Crystal record: MgAg3 (Pmmm)

The starting structure is a calculated one from the Alexandria database (agm003189678).

Method
The geometry is from r2SCAN (our DFT code, 500 eV cutoff) under symmetry constraints. Values from PBEsol (our DFT code) follow a separate relaxation.

Computing times, on virtual CPUs of a shared AMD EPYC server
Method | k-points | One run
r2SCAN (our DFT code) | 12×9×6 | 40 s on 1 CPU
PBEsol (our DFT code) | 12×9×6 | 23 s on 1 CPU
LAK (VASP) | 12×9×6 | not given
OFR2 (VASP) | 12×9×6 | not given
HSE06 (our DFT code) | 10×7×5 | 56 s on 2 CPUs
HISS (our DFT code) | 10×7×5 | 61 s on 2 CPUs
One run is the wall time to compute the 4-atom cell from scratch, at fixed geometry with those k-points, plus any analysis of its bands, orbitals and charges, which differs between methods.

The plasma energy is the unscreened one, from the bands' slopes on the Fermi surface, which was sampled on a fine grid of its own, and not on the k-mesh. It is not the plasmon's energy, which is shifted by transitions between bands. Among metals that have been measured, Drude fits to optical data mostly come within 10% of such values for simple and noble metals. They are up to about 40% lower for transition metals and their compounds, and lower still for strongly correlated ones. The mean over directions is a root mean square. The resistivity is only the part that phonons cause in a perfect, ordered crystal, by the Boltzmann equation with harmonic phonons and no thermal expansion. In tests, half of 74 compounds measured 1.1 to 2 times r2SCAN's value, or 1.2 to 2.1 times PBEsol's, in part from their defects. A quarter measured more, carbides often several times as much, and a few about a third less than was computed. The mean over directions is the inverse of the mean conductivity, and is near a polycrystal's value.

Structure
The crystal is orthorhombic (Pmmm). Its primitive cell in JSON:
{"lattice_angstrom": [[3.0897, 0.0, 0.0], [0.0, 3.899, 0.0], [0.0, 0.0, 5.8455]], "species": ["Mg", "Ag", "Ag", "Ag"], "fractional": [[0.0, 0.0, 0.0], [0.0, 0.0, 0.5], [0.5, 0.5, 0.2501], [0.5, 0.5, 0.7499]]}

Stability
At 0 K, r2SCAN finds no imaginary vibration in a supercell of 96 atoms.

Properties
Property | r2SCAN | PBEsol
Formation energy (eV/atom) | −0.099 | −0.134
Volume per atom (Å³) | 17.61 | 17.09
Resistivity from phonons at 300 K (mean over directions), in μΩ cm | 3.63 | 3.36
Drude plasma energy (mean over directions), in eV | 8.21 | 8.15

It has no band gap in r2SCAN. It has none in HSE06 or HISS either.